Relaxed structures from a DFT study of Sr on Ti's site in TiO2 (I41/amd)

They can include metastable forms and reference structures, such as a clean host or a free molecule. Learned potentials proposed many of the starting structures, and made any amorphous part.

A periodic cell (O48SrTi23), relaxed in r2SCAN:
72
Lattice="0 0 9.58 -7.5551 7.5551 0 -9.4438 -1.8888 4.79" pbc="T T T"
Ti -3.818 2.879 1.269
Ti -7.523 6.309 1.492
O -5.694 2.851 1.668
O -9.389 6.659 1.684
O -7.581 2.909 3.2
O -11.342 6.648 3.218
O -3.864 2.809 3.32
O -7.532 6.591 3.331
Ti -5.67 -0.932 3.617
O -9.405 0.932 3.621
Ti -9.452 2.829 3.636
Ti -5.668 2.813 3.659
Ti -9.502 6.635 3.693
O -1.951 0.982 3.973
O -13.219 4.747 4.028
O -5.658 4.724 4.049
O -9.467 4.755 3.984
O -5.764 0.936 4.051
O -9.38 -1.804 4.88
O -9.422 2.836 5.516
O -5.68 -0.945 5.596
O -5.688 2.837 5.645
O -13.325 2.878 5.607
O -9.485 6.617 5.611
Sr -9.545 0.389 5.912
Ti -2.013 0.967 5.908
Ti -9.455 4.638 5.958
Ti -13.193 4.734 6.016
Ti -5.636 4.704 6.021
Ti -5.689 0.944 6.057
O -3.808 0.937 6.397
O -11.325 4.716 6.412
O -7.552 4.761 6.415
O -15.103 4.733 6.49
O -7.456 0.916 6.55
O -11.515 1.162 6.582
O -1.872 0.988 7.873
O -13.172 4.741 8.012
O -9.431 4.682 7.988
O -5.669 4.716 8.012
O -5.591 0.979 8.077
O -9.461 0.907 8.284
Ti -7.55 4.601 8.343
Ti -7.626 0.943 8.409
Ti -3.78 0.998 8.415
Ti -11.278 4.769 8.424
Ti -11.343 1.044 8.455
Ti -15.009 4.701 8.459
O -7.573 6.704 8.538
O -7.454 -0.953 8.769
O -7.53 2.83 8.799
O -3.713 2.874 8.843
O -11.231 6.647 8.821
O -11.366 2.896 8.852
O -7.484 0.944 10.428
O -11.422 0.992 10.447
O -3.7 0.988 10.402
O -15.045 4.72 10.414
O -7.539 4.673 10.353
O -11.299 4.776 10.406
Ti -7.384 -0.962 10.707
Ti -11.32 2.87 10.827
Ti -11.254 6.655 10.791
O -9.424 -0.924 10.869
Ti -7.567 2.747 10.858
O -5.578 -0.908 11.161
O -13.229 2.881 11.227
O -9.449 2.88 11.152
O -7.514 -0.973 12.651
Ti -9.438 -0.803 12.67
O -11.342 2.888 12.796
Ti -13.216 2.853 13.209
